Relaxed structures: NaCoO2

One point defect at a time was put into NaCoO2: O vacancy; Co vacancy; Li interstitial. The perfect cell has 28 atoms. Its lattice was held, and the atoms relaxed.

A neutral Li interstitial in NaCoO2 (R-3m), 28-atom cell, spin-polarized, relaxed in PBEsol (Quantum ESPRESSO):
{"group": "R3", "cell": {"a": 7.647, "c": 15.439}, "sites": [["Co", "3a", 0, 0, 0.6482], ["Co", "9b", 0.0502, 0.2396, 0.3123], ["Co", "9b", 0.1419, 0.7124, 0.6417], ["Li", "3a", 0, 0, 0.5116], ["Na", "3a", 0, 0, 0.1445], ["Na", "9b", 0.0373, 0.2349, 0.8108], ["Na", "9b", 0.1079, 0.7266, 0.1385], ["O", "3a", 0, 0, 0.3838], ["O", "3a", 0, 0, 0.9117], ["O", "9b", 0.0417, 0.2328, 0.0377], ["O", "9b", 0.0449, 0.2292, 0.5773], ["O", "9b", 0.1415, 0.7103, 0.3734], ["O", "9b", 0.1497, 0.7177, 0.9165]]}
